Relaxed structures: Nb3GaC2

In Nb3GaC2, one Ga atom in 8 was replaced by Si, Zn or Pb. All runs used one cell of 48 atoms, in which the atoms and the lattice relaxed.

Si substituting for Ga in Nb3GaC2 (P63/mmc), 1 in 8, relaxed in r2SCAN:
{"group": "P-6m2", "cell": {"a": 6.24, "c": 18.901}, "sites": [["C", "2h", "1/3", "2/3", 0.1788], ["C", "2i", "2/3", "1/3", 0.3187], ["C", "6n", 0.1668, 0.3335, 0.3187], ["C", "6n", 0.3325, 0.1663, 0.1795], ["Ga", "1b", 0, 0, 0.5], ["Ga", "3j", 0.5037, 0.0075, 0], ["Ga", "3k", 0, 0.5, 0.5], ["Nb", "2g", 0, 0, 0.249], ["Nb", "2h", "1/3", "2/3", 0.3843], ["Nb", "2i", "2/3", "1/3", 0.1148], ["Nb", "6n", 0.0003, 0.5001, 0.2493], ["Nb", "6n", 0.1654, 0.3307, 0.1124], ["Nb", "6n", 0.3333, "1/6", 0.3843], ["Si", "1a", 0, 0, 0]]}

Si substituting for Ga in Nb3GaC2 (P63/mmc), 1 in 8, relaxed in PBEsol:
{"group": "P-6m2", "cell": {"a": 6.196, "c": 18.8}, "sites": [["C", "2h", "1/3", "2/3", 0.1788], ["C", "2i", "2/3", "1/3", 0.3188], ["C", "6n", 0.1668, 0.3335, 0.3188], ["C", "6n", 0.3326, 0.1663, 0.1795], ["Ga", "1b", 0, 0, 0.5], ["Ga", "3j", 0.5031, 0.0061, 0], ["Ga", "3k", 0.0001, 0.5001, 0.5], ["Nb", "2g", 0, 0, 0.2492], ["Nb", "2h", "1/3", "2/3", 0.3841], ["Nb", "2i", "2/3", "1/3", 0.1148], ["Nb", "6n", 0, 0.5, 0.2493], ["Nb", "6n", 0.1654, 0.3309, 0.1128], ["Nb", "6n", 0.3334, 0.1667, 0.3841], ["Si", "1a", 0, 0, 0]]}

Si substituting for Ga in Nb3GaC2 (P63/mmc), 1 in 8, relaxed in HSE06:
{"group": "P-6m2", "cell": {"a": 6.198, "c": 18.888}, "sites": [["C", "2h", "1/3", "2/3", 0.179], ["C", "2i", "2/3", "1/3", 0.3182], ["C", "6n", 0.1667, 0.3335, 0.3183], ["C", "6n", 0.3325, 0.1662, 0.1798], ["Ga", "1b", 0, 0, 0.5], ["Ga", "3j", 0.5033, 0.0066, 0], ["Ga", "3k", 0.0002, 0.5001, 0.5], ["Nb", "2g", 0, 0, 0.249], ["Nb", "2h", "1/3", "2/3", 0.3834], ["Nb", "2i", "2/3", "1/3", 0.1154], ["Nb", "6n", 0.0001, 0.5001, 0.2492], ["Nb", "6n", 0.1653, 0.3306, 0.1132], ["Nb", "6n", 0.3334, 0.1667, 0.3834], ["Si", "1a", 0, 0, 0]]}

Zn substituting for Ga in Nb3GaC2 (P63/mmc), 1 in 8, relaxed in r2SCAN:
{"group": "P-6m2", "cell": {"a": 6.252, "c": 18.942}, "sites": [["C", "2h", "1/3", "2/3", 0.1799], ["C", "2i", "2/3", "1/3", 0.3198], ["C", "6n", 0.1667, 0.3333, 0.3198], ["C", "6n", 0.3338, 0.1669, 0.1801], ["Ga", "1b", 0, 0, 0.5], ["Ga", "3j", 0.0027, 0.5014, 0], ["Ga", "3k", 0.5001, 0.0003, 0.5], ["Nb", "2g", 0, 0, 0.2498], ["Nb", "2h", "1/3", "2/3", 0.3848], ["Nb", "2i", "2/3", "1/3", 0.1154], ["Nb", "6n", 0.1667, 0.3333, 0.1159], ["Nb", "6n", 0.3334, 0.1667, 0.3847], ["Nb", "6n", 0.5, 0, 0.2498], ["Zn", "1a", 0, 0, 0]]}

Zn substituting for Ga in Nb3GaC2 (P63/mmc), 1 in 8, relaxed in PBEsol:
{"group": "P-6m2", "cell": {"a": 6.207, "c": 18.838}, "sites": [["C", "2h", "1/3", "2/3", 0.1798], ["C", "2i", "2/3", "1/3", 0.3198], ["C", "6n", 0.1667, 0.3333, 0.3198], ["C", "6n", 0.3337, 0.1668, 0.1801], ["Ga", "1b", 0, 0, 0.5], ["Ga", "3j", 0.002, 0.501, 0], ["Ga", "3k", 0.5001, 0.0002, 0.5], ["Nb", "2g", 0, 0, 0.2498], ["Nb", "2h", "1/3", "2/3", 0.3846], ["Nb", "2i", "2/3", "1/3", 0.1157], ["Nb", "6n", 0.0001, 0.5, 0.2498], ["Nb", "6n", 0.1667, 0.3333, 0.1161], ["Nb", "6n", 0.3334, 0.1667, 0.3845], ["Zn", "1a", 0, 0, 0]]}

Pb substituting for Ga in Nb3GaC2 (P63/mmc), 1 in 8, relaxed in r2SCAN:
{"group": "P-6m2", "cell": {"a": 6.249, "c": 19.144}, "sites": [["C", "2h", "1/3", "2/3", 0.1841], ["C", "2i", "2/3", "1/3", 0.3213], ["C", "6n", 0.1666, 0.3332, 0.3212], ["C", "6n", 0.334, 0.167, 0.1833], ["Ga", "1b", 0, 0, 0.5], ["Ga", "3j", 0.0048, 0.5024, 0], ["Ga", "3k", 0.0005, 0.5003, 0.5], ["Nb", "2g", 0, 0, 0.2527], ["Nb", "2h", "1/3", "2/3", 0.3857], ["Nb", "2i", "2/3", "1/3", 0.1165], ["Nb", "6n", 0.1684, 0.3368, 0.1193], ["Nb", "6n", 0.3333, 0.1667, 0.3859], ["Nb", "6n", 0.5005, 0.0009, 0.2524], ["Pb", "1a", 0, 0, 0]]}

Pb substituting for Ga in Nb3GaC2 (P63/mmc), 1 in 8, relaxed in PBEsol:
{"group": "P-6m2", "cell": {"a": 6.206, "c": 19.031}, "sites": [["C", "2h", "1/3", "2/3", 0.184], ["C", "2i", "2/3", "1/3", 0.3214], ["C", "6n", 0.1666, 0.3332, 0.3213], ["C", "6n", 0.3341, 0.1671, 0.1832], ["Ga", "1b", 0, 0, 0.5], ["Ga", "3j", 0.0038, 0.5019, 0], ["Ga", "3k", 0.0003, 0.5002, 0.5], ["Nb", "2g", 0, 0, 0.2525], ["Nb", "2h", "1/3", "2/3", 0.3855], ["Nb", "2i", "2/3", "1/3", 0.117], ["Nb", "6n", 0.1683, 0.3366, 0.1194], ["Nb", "6n", 0.3333, 0.1666, 0.3857], ["Nb", "6n", 0.5004, 0.0007, 0.2524], ["Pb", "1a", 0, 0, 0]]}

Pb substituting for Ga in Nb3GaC2 (P63/mmc), 1 in 8, relaxed in HSE06:
{"group": "P-6m2", "cell": {"a": 6.206, "c": 19.126}, "sites": [["C", "2h", "1/3", "2/3", 0.1841], ["C", "2i", "2/3", "1/3", 0.3207], ["C", "6n", 0.1666, 0.3332, 0.3206], ["C", "6n", 0.3339, 0.167, 0.1836], ["Ga", "1b", 0, 0, 0.5], ["Ga", "3j", 0.0032, 0.5016, 0], ["Ga", "3k", 0.0001, 0.5, 0.5], ["Nb", "2g", 0, 0, 0.2525], ["Nb", "2h", "1/3", "2/3", 0.3849], ["Nb", "2i", "2/3", "1/3", 0.1174], ["Nb", "6n", 0.1681, 0.3362, 0.1196], ["Nb", "6n", 0.3333, 0.1667, 0.385], ["Nb", "6n", 0.5003, 0.0005, 0.2523], ["Pb", "1a", 0, 0, 0]]}
